Relaxed structures: TaW3CN3

In TaW3CN3, every W atom was replaced by Ti, Nb or Mo. Each began in the structure of TaW3CN3, and the atoms and the lattice relaxed within its symmetry.

TaW3CN3 (P3m1), relaxed in PBEsol:
{"group": "P3m1", "cell": {"a": 3.019, "c": 12.272}, "sites": [["C", "1b", "1/3", "2/3", 0.012], ["N", "1b", "1/3", "2/3", 0.5151], ["N", "1c", "2/3", "1/3", 0.2626], ["N", "1c", "2/3", "1/3", 0.7654], ["Ta", "1c", "2/3", "1/3", 0.4236], ["W", "1b", "1/3", "2/3", 0.1718], ["W", "1b", "1/3", "2/3", 0.6738], ["W", "1c", "2/3", "1/3", 0.9258]]}

TaW3CN3 (P3m1), relaxed in HSE06:
{"group": "P3m1", "cell": {"a": 3.038, "c": 12.169}, "sites": [["C", "1b", "1/3", "2/3", 0.0113], ["N", "1b", "1/3", "2/3", 0.5142], ["N", "1c", "2/3", "1/3", 0.2632], ["N", "1c", "2/3", "1/3", 0.7653], ["Ta", "1c", "2/3", "1/3", 0.4243], ["W", "1b", "1/3", "2/3", 0.1713], ["W", "1b", "1/3", "2/3", 0.6742], ["W", "1c", "2/3", "1/3", 0.9262]]}

TaTi3CN3 (P-6m2), relaxed in HSE06:
{"group": "P-6m2", "cell": {"a": 3.545, "c": 8.46}, "sites": [["C", "1b", 0, 0, 0.5], ["N", "1a", 0, 0, 0], ["N", "2h", "1/3", "2/3", 0.253], ["Ta", "1c", "1/3", "2/3", 0], ["Ti", "1d", "1/3", "2/3", 0.5], ["Ti", "2g", 0, 0, 0.2546]]}

TaNb3CN3 (P3m1), unstable to distortion according to a learned potential, relaxed in HSE06:
{"group": "P3m1", "cell": {"a": 3.186, "c": 11.922}, "sites": [["C", "1b", "1/3", "2/3", 0.0069], ["N", "1b", "1/3", "2/3", 0.5125], ["N", "1c", "2/3", "1/3", 0.2616], ["N", "1c", "2/3", "1/3", 0.7605], ["Nb", "1b", "1/3", "2/3", 0.1767], ["Nb", "1b", "1/3", "2/3", 0.6773], ["Nb", "1c", "2/3", "1/3", 0.9295], ["Ta", "1c", "2/3", "1/3", 0.4249]]}

TaMo3CN3 (P3m1), unstable to distortion according to a learned potential, relaxed in PBEsol:
{"group": "P3m1", "cell": {"a": 3.065, "c": 11.934}, "sites": [["C", "1b", "1/3", "2/3", 0.0105], ["Mo", "1b", "1/3", "2/3", 0.1731], ["Mo", "1b", "1/3", "2/3", 0.6785], ["Mo", "1c", "2/3", "1/3", 0.9257], ["N", "1b", "1/3", "2/3", 0.5147], ["N", "1c", "2/3", "1/3", 0.2605], ["N", "1c", "2/3", "1/3", 0.7623], ["Ta", "1c", "2/3", "1/3", 0.4248]]}

TaMo3CN3 (P3m1), unstable to distortion according to a learned potential, relaxed in HSE06:
{"group": "P3m1", "cell": {"a": 3.073, "c": 11.875}, "sites": [["C", "1b", "1/3", "2/3", 0.0101], ["Mo", "1b", "1/3", "2/3", 0.1718], ["Mo", "1b", "1/3", "2/3", 0.6793], ["Mo", "1c", "2/3", "1/3", 0.9253], ["N", "1b", "1/3", "2/3", 0.5148], ["N", "1c", "2/3", "1/3", 0.2615], ["N", "1c", "2/3", "1/3", 0.7618], ["Ta", "1c", "2/3", "1/3", 0.4255]]}

TaTi3CN3 (P3m1), held on the lattice of TaW3CN3, spin-polarized, relaxed in PBEsol:
{"group": "P3m1", "cell": {"a": 3.019, "c": 12.272}, "sites": [["C", "1b", "1/3", "2/3", 0.0062], ["N", "1b", "1/3", "2/3", 0.5228], ["N", "1c", "2/3", "1/3", 0.2516], ["N", "1c", "2/3", "1/3", 0.757], ["Ta", "1c", "2/3", "1/3", 0.4199], ["Ti", "1b", "1/3", "2/3", 0.1807], ["Ti", "1b", "1/3", "2/3", 0.6813], ["Ti", "1c", "2/3", "1/3", 0.9306]]}
